Relaxed structures: TaNi5

In TaNi5, every Ta atom was replaced by Ti or V. Each began in the structure of TaNi5, and the atoms and the lattice relaxed within its symmetry.

TaNi5 (F-43m), relaxed in SOGGA (VASP):
{"group": "F-43m", "cell": {"a": 6.485}, "sites": [["Ni", "4c", 0.25, 0.25, 0.25], ["Ni", "16e", 0.1244, 0.1244, 0.6244], ["Ta", "4a", 0, 0, 0]]}

TaNi5 (F-43m), relaxed in HSE06 (our DFT code):
{"group": "F-43m", "cell": {"a": 6.511}, "sites": [["Ni", "4c", 0.25, 0.25, 0.25], ["Ni", "16e", 0.1245, 0.1245, 0.6245], ["Ta", "4a", 0, 0, 0]]}

TiNi5 (F-43m), relaxed in r2SCAN (our DFT code):
{"group": "F-43m", "cell": {"a": 6.493}, "sites": [["Ni", "4c", 0.25, 0.25, 0.25], ["Ni", "16e", 0.1243, 0.1243, 0.6243], ["Ti", "4a", 0, 0, 0]]}

TiNi5 (F-43m), relaxed in PBEsol (our DFT code):
{"group": "F-43m", "cell": {"a": 6.475}, "sites": [["Ni", "4c", 0.25, 0.25, 0.25], ["Ni", "16e", 0.1244, 0.1244, 0.6244], ["Ti", "4a", 0, 0, 0]]}

TiNi5 (F-43m), relaxed in SOGGA (VASP):
{"group": "F-43m", "cell": {"a": 6.458}, "sites": [["Ni", "4c", 0.25, 0.25, 0.25], ["Ni", "16e", 0.1244, 0.1244, 0.6244], ["Ti", "4a", 0, 0, 0]]}

TiNi5 (F-43m), relaxed in HSE06 (our DFT code):
{"group": "F-43m", "cell": {"a": 6.487}, "sites": [["Ni", "4c", 0.25, 0.25, 0.25], ["Ni", "16e", 0.1244, 0.1244, 0.6244], ["Ti", "4a", 0, 0, 0]]}

VNi5 (F-43m), unstable to distortion according to a learned potential, relaxed in PBEsol (our DFT code):
{"group": "F-43m", "cell": {"a": 6.41}, "sites": [["Ni", "4c", 0.25, 0.25, 0.25], ["Ni", "16e", 0.1248, 0.1248, 0.6248], ["V", "4a", 0, 0, 0]]}

VNi5 (F-43m), unstable to distortion according to a learned potential, relaxed in SOGGA (VASP):
{"group": "F-43m", "cell": {"a": 6.392}, "sites": [["Ni", "4c", 0.25, 0.25, 0.25], ["Ni", "16e", 0.1248, 0.1248, 0.6248], ["V", "4a", 0, 0, 0]]}

VNi5 (F-43m), unstable to distortion according to a learned potential, relaxed in HSE06 (our DFT code):
{"group": "F-43m", "cell": {"a": 6.412}, "sites": [["Ni", "4c", 0.25, 0.25, 0.25], ["Ni", "16e", 0.1249, 0.1249, 0.6249], ["V", "4a", 0, 0, 0]]}

VNi5 (F-43m), held on the lattice of TaNi5, relaxed in r2SCAN (our DFT code):
{"group": "F-43m", "cell": {"a": 6.517}, "sites": [["Ni", "4c", 0.25, 0.25, 0.25], ["Ni", "16e", 0.1248, 0.1248, 0.6248], ["V", "4a", 0, 0, 0]]}

VNi5 (F-43m), held on the lattice of TaNi5, relaxed in PBEsol (our DFT code):
{"group": "F-43m", "cell": {"a": 6.501}, "sites": [["Ni", "4c", 0.25, 0.25, 0.25], ["Ni", "16e", 0.1248, 0.1248, 0.6248], ["V", "4a", 0, 0, 0]]}

VNi5 (F-43m), held on the lattice of TaNi5, relaxed in SOGGA (VASP):
{"group": "F-43m", "cell": {"a": 6.485}, "sites": [["Ni", "4c", 0.25, 0.25, 0.25], ["Ni", "16e", 0.1248, 0.1248, 0.6248], ["V", "4a", 0, 0, 0]]}

VNi5 (F-43m), held on the lattice of TaNi5, relaxed in HSE06 (our DFT code):
{"group": "F-43m", "cell": {"a": 6.511}, "sites": [["Ni", "4c", 0.25, 0.25, 0.25], ["Ni", "16e", 0.1249, 0.1249, 0.6249], ["V", "4a", 0, 0, 0]]}
